Relaxed structures: TiPtAu

Films of TiPtAu with (110) faces were cut to different thicknesses. Each has the bulk's composition, and bare surfaces. The in-plane lattice was held at the bulk's, and all atoms relaxed.

TiPtAu (I4mm), relaxed in r2SCAN:
{"group": "I4mm", "cell": {"a": 3.358, "c": 8.585}, "sites": [["Au", "2a", 0, 0, 0.3258], ["Pt", "2a", 0, 0, 0.6447], ["Ti", "2a", 0, 0, 0.9994]]}

The (110) surface of TiPtAu (I4mm), 4.7 Å film, relaxed in r2SCAN:
6
Lattice="4.7495 0 0 -2.3747 4.2927 0 0 0 15.3608" pbc="T T F"
Au 2.375 2.798 6.359
Ti 2.375 0.015 6.597
Pt 0 1.221 6.615
Pt 2.375 1.221 8.746
Ti 0 0.015 8.764
Au 0 2.798 9.002

The (110) surface of TiPtAu (I4mm), 4.7 Å film, relaxed in PBEsol:
6
Lattice="4.7217 0 0 -2.3608 4.2555 0 0 0 15.3608" pbc="T T F"
Au 2.361 2.78 6.384
Pt 0 1.222 6.629
Ti 0 4.253 6.595
Pt 2.361 1.222 8.732
Ti 2.361 4.253 8.766
Au 0 2.78 8.977

The (110) surface of TiPtAu (I4mm), 7.1 Å film, relaxed in r2SCAN:
9
Lattice="4.7495 0 0 -2.3747 4.2927 0 0 0 17.7217" pbc="T T F"
Au 2.375 2.781 6.409
Ti 2.375 0.002 6.546
Pt 0 1.218 6.634
Pt 2.375 1.261 8.861
Au 0 2.852 8.861
Ti 2.375 4.28 8.861
Pt 0 1.218 11.087
Ti 2.375 0.002 11.175
Au 2.375 2.781 11.313

The (110) surface of TiPtAu (I4mm), 7.1 Å film, relaxed in PBEsol:
9
Lattice="4.7217 0 0 -2.3608 4.2555 0 0 0 17.7217" pbc="T T F"
Au 2.361 2.762 6.447
Ti 0 4.246 6.549
Pt 0 1.22 6.643
Pt 2.361 1.251 8.861
Au 0 2.825 8.861
Ti 2.361 4.233 8.861
Pt 0 1.22 11.078
Ti 0 4.246 11.173
Au 2.361 2.762 11.275

The (110) surface of TiPtAu (I4mm), 9.4 Å film, relaxed in r2SCAN:
12
Lattice="4.7495 0 0 -2.3747 4.2927 0 0 0 20.0825" pbc="T T F"
Au 2.375 2.802 6.42
Ti 0 4.289 6.533
Pt 0 1.244 6.611
Ti 0 0.001 8.821
Pt 2.375 1.222 8.809
Au 0 2.803 8.916
Au 2.375 2.803 11.166
Ti 2.375 0.001 11.262
Pt 0 1.222 11.273
Pt 2.375 1.244 13.471
Ti 2.375 4.289 13.55
Au 0 2.802 13.662

The (110) surface of TiPtAu (I4mm), 9.4 Å film, relaxed in PBEsol:
12
Lattice="4.7217 0 0 -2.3608 4.2555 0 0 0 20.0825" pbc="T T F"
Au 2.361 2.782 6.454
Ti 0 4.241 6.544
Pt 0 1.245 6.632
Pt 2.361 1.218 8.812
Ti 2.361 4.247 8.83
Au 0 2.777 8.925
Au 2.361 2.777 11.157
Pt 0 1.218 11.271
Ti 0 4.247 11.252
Pt 2.361 1.245 13.451
Ti 2.361 4.241 13.538
Au 0 2.782 13.628

The (110) surface of TiPtAu (I4mm), 11.8 Å film, relaxed in r2SCAN:
15
Lattice="4.7495 0 0 -2.3747 4.2927 0 0 0 22.4434" pbc="T T F"
Au 2.375 2.803 6.396
Ti 2.375 0.005 6.538
Pt 0 1.243 6.605
Pt 2.375 1.241 8.812
Ti 2.375 4.284 8.817
Au 0 2.811 8.904
Pt 0 1.211 11.222
Au 2.375 2.774 11.222
Ti 0 4.29 11.222
Au 0 2.811 13.539
Pt 2.375 1.241 13.632
Ti 2.375 4.284 13.626
Pt 0 1.243 15.838
Ti 2.375 0.005 15.906
Au 2.375 2.803 16.047

The (110) surface of TiPtAu (I4mm), 11.8 Å film, relaxed in PBEsol:
15
Lattice="4.7217 0 0 -2.3608 4.2555 0 0 0 22.4434" pbc="T T F"
Au 2.361 2.782 6.44
Pt 0 1.243 6.633
Ti 0 4.249 6.557
Pt 2.361 1.237 8.822
Ti 2.361 4.237 8.834
Au 0 2.786 8.918
Pt 0 1.209 11.222
Au 2.361 2.749 11.222
Ti 0 4.247 11.222
Au 0 2.786 13.525
Pt 2.361 1.237 13.621
Ti 2.361 4.237 13.61
Pt 0 1.243 15.81
Ti 0 4.249 15.887
Au 2.361 2.782 16.004
